Relaxed structures: W2MoS5Se

A uniaxial stress strained a sheet of W2MoS5Se along a shortest lattice vector. Positive strain is tensile. The atoms and the rest of the lattice relaxed, so that the only stress is the imposed one.

A sheet of W2MoS5Se, -1% uniaxial strain along a shortest lattice vector, relaxed in PBEsol (Quantum ESPRESSO):
9
Lattice="5.4249 0 0 -2.7125 4.7566 0 0 0 16.2958" pbc="T T F"
Se 3.609 0 6.498
S 0.898 1.587 6.668
S 3.61 3.169 6.668
Mo 1.784 0 8.224
W -0.907 1.598 8.227
W 1.806 3.158 8.227
S 3.612 0 9.764
S 0.899 1.586 9.794
S 3.611 3.171 9.794

A sheet of W2MoS5Se, -0.5% uniaxial strain along a shortest lattice vector, relaxed in PBEsol (Quantum ESPRESSO):
9
Lattice="5.4523 0 0 -2.7262 4.7514 0 0 0 16.2958" pbc="T T F"
Se 3.626 0 6.501
S 0.902 1.585 6.67
S 3.628 3.166 6.67
Mo 1.794 0 8.225
W -0.91 1.597 8.227
W 1.817 3.154 8.227
S 3.63 0 9.761
S 0.902 1.585 9.792
S 3.628 3.167 9.792

A sheet of W2MoS5Se, +0.5% uniaxial strain along a shortest lattice vector, relaxed in PBEsol (Quantum ESPRESSO):
9
Lattice="5.5071 0 0 -2.7536 4.7415 0 0 0 16.2958" pbc="T T F"
Se 3.661 0 6.506
S 0.91 1.581 6.674
S 3.663 3.16 6.674
Mo 1.814 0 8.225
W -0.915 1.595 8.227
W 1.838 3.147 8.227
S 3.666 0 9.755
S 0.909 1.582 9.788
S 3.663 3.159 9.788

A sheet of W2MoS5Se, +1% uniaxial strain along a shortest lattice vector, relaxed in PBEsol (Quantum ESPRESSO):
9
Lattice="5.5345 0 0 -2.7673 4.7369 0 0 0 16.2958" pbc="T T F"
Se 3.679 0 6.509
S 0.913 1.58 6.676
S 3.681 3.157 6.676
Mo 1.823 0 8.225
W -0.918 1.594 8.227
W 1.849 3.143 8.227
S 3.684 0 9.752
S 0.913 1.581 9.786
S 3.68 3.156 9.786

A sheet of W2MoS5Se, +1% uniaxial strain along a shortest lattice vector, other dimensions held, relaxed in PBEsol (Quantum ESPRESSO):
9
Lattice="5.5345 0 0 -2.7673 4.7464 0 0 0 16.2958" pbc="T T F"
Se 3.679 0 6.51
S 0.914 1.583 6.677
S 3.681 3.163 6.677
Mo 1.823 0 8.225
W -0.919 1.597 8.227
W 1.849 3.149 8.227
S 3.684 0 9.751
S 0.913 1.584 9.785
S 3.68 3.162 9.785
